Relaxed structures: HfTa3C4

In HfTa3C4, every Ta atom was replaced by Zr, Nb or Mo. Each began in the structure of HfTa3C4, and the atoms and the lattice relaxed within its symmetry.

HfTa3C4 (Cmmm), relaxed in LDA (GPAW):
{"group": "Cmmm", "cell": {"a": 6.294, "b": 8.896, "c": 3.144}, "sites": [["C", "4h", 0.2439, 0.5, 0.5], ["C", "4i", 0, 0.2529, 0], ["Hf", "2a", 0, 0, 0], ["Ta", "2b", 0, 0.5, 0], ["Ta", "4f", 0.25, 0.25, 0.5]]}

HfTa3C4 (Cmmm), relaxed in r2SCAN+D3(BJ) (our DFT code):
{"group": "Cmmm", "cell": {"a": 6.349, "b": 8.977, "c": 3.17}, "sites": [["C", "4h", 0.2443, 0.5, 0.5], ["C", "4i", 0, 0.2527, 0], ["Hf", "2a", 0, 0, 0], ["Ta", "2b", 0, 0.5, 0], ["Ta", "4f", 0.25, 0.25, 0.5]]}

HfTa3C4 (Cmmm), relaxed in r2SCAN-L (VASP):
{"group": "Cmmm", "cell": {"a": 6.382, "b": 9.024, "c": 3.186}, "sites": [["C", "4h", 0.2448, 0.5, 0.5], ["C", "4i", 0, 0.2524, 0], ["Hf", "2a", 0, 0, 0], ["Ta", "2b", 0, 0.5, 0], ["Ta", "4f", 0.25, 0.25, 0.5]]}

HfTa3C4 (Cmmm), relaxed in HISS (our DFT code):
{"group": "Cmmm", "cell": {"a": 6.336, "b": 8.945, "c": 3.166}, "sites": [["C", "4h", 0.2439, 0.5, 0.5], ["C", "4i", 0, 0.253, 0], ["Hf", "2a", 0, 0, 0], ["Ta", "2b", 0, 0.5, 0], ["Ta", "4f", 0.25, 0.25, 0.5]]}

HfTa3C4 (Cmmm), relaxed in HSE06 (our DFT code):
{"group": "Cmmm", "cell": {"a": 6.354, "b": 8.971, "c": 3.176}, "sites": [["C", "4h", 0.244, 0.5, 0.5], ["C", "4i", 0, 0.253, 0], ["Hf", "2a", 0, 0, 0], ["Ta", "2b", 0, 0.5, 0], ["Ta", "4f", 0.25, 0.25, 0.5]]}

HfZr3C4 (Cmmm), relaxed in LDA (GPAW):
{"group": "Cmmm", "cell": {"a": 6.531, "b": 9.236, "c": 3.266}, "sites": [["C", "4h", 0.2481, 0, 0.5], ["C", "4i", 0, 0.249, 0], ["Hf", "2a", 0, 0, 0], ["Zr", "2b", 0, 0.5, 0], ["Zr", "4f", 0.25, 0.25, 0.5]]}

HfZr3C4 (Cmmm), relaxed in r2SCAN+D3(BJ) (our DFT code):
{"group": "Cmmm", "cell": {"a": 6.616, "b": 9.356, "c": 3.308}, "sites": [["C", "4h", 0.2474, 0, 0.5], ["C", "4i", 0, 0.2487, 0], ["Hf", "2a", 0, 0, 0], ["Zr", "2b", 0, 0.5, 0], ["Zr", "4f", 0.25, 0.25, 0.5]]}

HfZr3C4 (Cmmm), relaxed in r2SCAN-L (VASP):
{"group": "Cmmm", "cell": {"a": 6.636, "b": 9.386, "c": 3.319}, "sites": [["C", "4h", 0.2473, 0, 0.5], ["C", "4i", 0, 0.2486, 0], ["Hf", "2a", 0, 0, 0], ["Zr", "2b", 0, 0.5, 0], ["Zr", "4f", 0.25, 0.25, 0.5]]}

HfZr3C4 (Cmmm), relaxed in HISS (our DFT code):
{"group": "Cmmm", "cell": {"a": 6.608, "b": 9.35, "c": 3.304}, "sites": [["C", "4h", 0.2483, 0, 0.5], ["C", "4i", 0, 0.2491, 0], ["Hf", "2a", 0, 0, 0], ["Zr", "2b", 0, 0.5, 0], ["Zr", "4f", 0.25, 0.25, 0.5]]}

HfZr3C4 (Cmmm), relaxed in HSE06 (our DFT code):
{"group": "Cmmm", "cell": {"a": 6.615, "b": 9.359, "c": 3.308}, "sites": [["C", "4h", 0.2483, 0, 0.5], ["C", "4i", 0, 0.2491, 0], ["Hf", "2a", 0, 0, 0], ["Zr", "2b", 0, 0.5, 0], ["Zr", "4f", 0.25, 0.25, 0.5]]}

HfNb3C4 (Cmmm), relaxed in r2SCAN-L (VASP):
{"group": "Cmmm", "cell": {"a": 6.4, "b": 9.041, "c": 3.194}, "sites": [["C", "4h", 0.2462, 0.5, 0.5], ["C", "4i", 0, 0.2519, 0], ["Hf", "2a", 0, 0, 0], ["Nb", "2b", 0, 0.5, 0], ["Nb", "4f", 0.25, 0.25, 0.5]]}

HfNb3C4 (Cmmm), relaxed in HISS (our DFT code):
{"group": "Cmmm", "cell": {"a": 6.342, "b": 8.955, "c": 3.171}, "sites": [["C", "4h", 0.2447, 0.5, 0.5], ["C", "4i", 0, 0.2527, 0], ["Hf", "2a", 0, 0, 0], ["Nb", "2b", 0, 0.5, 0], ["Nb", "4f", 0.25, 0.25, 0.5]]}

HfMo3C4 (Cmmm), unstable to distortion according to a learned potential, relaxed in PBEsol (our DFT code):
{"group": "Cmmm", "cell": {"a": 6.208, "b": 8.774, "c": 3.11}, "sites": [["C", "4h", 0.2428, 0.5, 0.5], ["C", "4i", 0, 0.2544, 0], ["Hf", "2a", 0, 0, 0], ["Mo", "2b", 0, 0.5, 0], ["Mo", "4f", 0.25, 0.25, 0.5]]}

HfMo3C4 (Cmmm), unstable to distortion according to a learned potential, relaxed in r2SCAN+D3(BJ) (our DFT code):
{"group": "Cmmm", "cell": {"a": 6.23, "b": 8.805, "c": 3.119}, "sites": [["C", "4h", 0.2433, 0.5, 0.5], ["C", "4i", 0, 0.2542, 0], ["Hf", "2a", 0, 0, 0], ["Mo", "2b", 0, 0.5, 0], ["Mo", "4f", 0.25, 0.25, 0.5]]}

HfMo3C4 (Cmmm), unstable to distortion according to a learned potential, relaxed in r2SCAN-L (VASP):
{"group": "Cmmm", "cell": {"a": 6.266, "b": 8.858, "c": 3.139}, "sites": [["C", "4h", 0.2439, 0.5, 0.5], ["C", "4i", 0, 0.254, 0], ["Hf", "2a", 0, 0, 0], ["Mo", "2b", 0, 0.5, 0], ["Mo", "4f", 0.25, 0.25, 0.5]]}

HfMo3C4 (Cmmm), unstable to distortion according to a learned potential, relaxed in HISS (our DFT code):
{"group": "Cmmm", "cell": {"a": 6.199, "b": 8.746, "c": 3.092}, "sites": [["C", "4h", 0.2416, 0.5, 0.5], ["C", "4i", 0, 0.2549, 0], ["Hf", "2a", 0, 0, 0], ["Mo", "2b", 0, 0.5, 0], ["Mo", "4f", 0.25, 0.25, 0.5]]}

HfMo3C4 (Cmmm), unstable to distortion according to a learned potential, relaxed in HSE06 (our DFT code):
{"group": "Cmmm", "cell": {"a": 6.23, "b": 8.773, "c": 3.103}, "sites": [["C", "4h", 0.242, 0.5, 0.5], ["C", "4i", 0, 0.2548, 0], ["Hf", "2a", 0, 0, 0], ["Mo", "2b", 0, 0.5, 0], ["Mo", "4f", 0.25, 0.25, 0.5]]}

HfMo3C4 (Cmmm), held on the lattice of HfTa3C4, relaxed in r2SCAN (our DFT code):
{"group": "Cmmm", "cell": {"a": 6.369, "b": 9.006, "c": 3.179}, "sites": [["C", "4h", 0.2433, 0.5, 0.5], ["C", "4i", 0, 0.2543, 0], ["Hf", "2a", 0, 0, 0], ["Mo", "2b", 0, 0.5, 0], ["Mo", "4f", 0.25, 0.25, 0.5]]}

HfMo3C4 (Cmmm), held on the lattice of HfTa3C4, relaxed in PBEsol (our DFT code):
{"group": "Cmmm", "cell": {"a": 6.334, "b": 8.955, "c": 3.163}, "sites": [["C", "4h", 0.2426, 0.5, 0.5], ["C", "4i", 0, 0.2545, 0], ["Hf", "2a", 0, 0, 0], ["Mo", "2b", 0, 0.5, 0], ["Mo", "4f", 0.25, 0.25, 0.5]]}

HfMo3C4 (Cmmm), held on the lattice of HfTa3C4, relaxed in r2SCAN+D3(BJ) (our DFT code):
{"group": "Cmmm", "cell": {"a": 6.35, "b": 8.977, "c": 3.17}, "sites": [["C", "4h", 0.2433, 0.5, 0.5], ["C", "4i", 0, 0.2543, 0], ["Hf", "2a", 0, 0, 0], ["Mo", "2b", 0, 0.5, 0], ["Mo", "4f", 0.25, 0.25, 0.5]]}

HfMo3C4 (Cmmm), held on the lattice of HfTa3C4, relaxed in r2SCAN-L (VASP):
{"group": "Cmmm", "cell": {"a": 6.382, "b": 9.024, "c": 3.186}, "sites": [["C", "4h", 0.244, 0.5, 0.5], ["C", "4i", 0, 0.254, 0], ["Hf", "2a", 0, 0, 0], ["Mo", "2b", 0, 0.5, 0], ["Mo", "4f", 0.25, 0.25, 0.5]]}

HfMo3C4 (Cmmm), held on the lattice of HfTa3C4, relaxed in HISS (our DFT code):
{"group": "Cmmm", "cell": {"a": 6.336, "b": 8.946, "c": 3.165}, "sites": [["C", "4h", 0.2413, 0.5, 0.5], ["C", "4i", 0, 0.2553, 0], ["Hf", "2a", 0, 0, 0], ["Mo", "2b", 0, 0.5, 0], ["Mo", "4f", 0.25, 0.25, 0.5]]}

HfMo3C4 (Cmmm), held on the lattice of HfTa3C4, relaxed in HSE06 (our DFT code):
{"group": "Cmmm", "cell": {"a": 6.354, "b": 8.971, "c": 3.176}, "sites": [["C", "4h", 0.2418, 0.5, 0.5], ["C", "4i", 0, 0.2551, 0], ["Hf", "2a", 0, 0, 0], ["Mo", "2b", 0, 0.5, 0], ["Mo", "4f", 0.25, 0.25, 0.5]]}
